Crystal record: TiMoSe2 (P-3m1)

The starting structure is that of VSe (P6_3/mmc), with V replaced by equal parts of Ti and Mo in one ordered arrangement.

The geometry is from PBE (VASP, 500 eV cutoff) under symmetry constraints. Values from the machine-learned potential PET-OMat-S follow a separate relaxation.

Computing times, on virtual CPUs of a shared server
Method | k-points | One run
PBE (VASP) | 12×12×5 | 72 s on 1 CPU
rSCAN (VASP) | 12×12×5 | 3.1 min on 1 CPU
PET-OMat-S | n/a | under 1 s on 1 CPU
One run is the wall time to compute the 4-atom cell from scratch, at fixed geometry with those k-points, plus any analysis of its bands, orbitals and charges, which differs between methods.

A machine-learned potential finds that this structure, once disturbed, distorts and gains at least 59 meV per atom. The density of states is a broadened average over interpolated bands, and can be 20% or more from the value at the Fermi level itself. The Fermi velocity is from interpolated bands, which at times puts it 10 to 20% too low.

The crystal is trigonal (P-3m1). Its primitive cell in extended XYZ format, in Å:
4
Lattice="3.398 0 0 -1.699 2.9428 0 0 0 6.8025" pbc="T T T"
Ti 0 0 3.401
Se 1.699 0.981 5.078
Se 0 1.962 1.725
Mo 0 0 0

Property | Method and value
Formation energy (eV/atom) | PBE gives −0.516, PET-OMat-S gives −0.512
Volume per atom (Å³) | PBE gives 17.01, PET-OMat-S gives 16.93
Bulk modulus (GPa) | PET-OMat-S gives 131
Density of states at E_F (states/eV per atom) | PBE gives 0.78
Mean Fermi velocity (10⁵ m/s) | PBE gives 3.5

It has no band gap in PBE, and the states at the Fermi level are mainly Mo d and Ti d. The tight-binding model GFN1-xTB has no result, as its cell changes shape by over a third as it relaxes.

At 0 K, PET-OMat-S finds it unstable, with imaginary vibration in a supercell of 16 atoms (down to 111i cm⁻¹).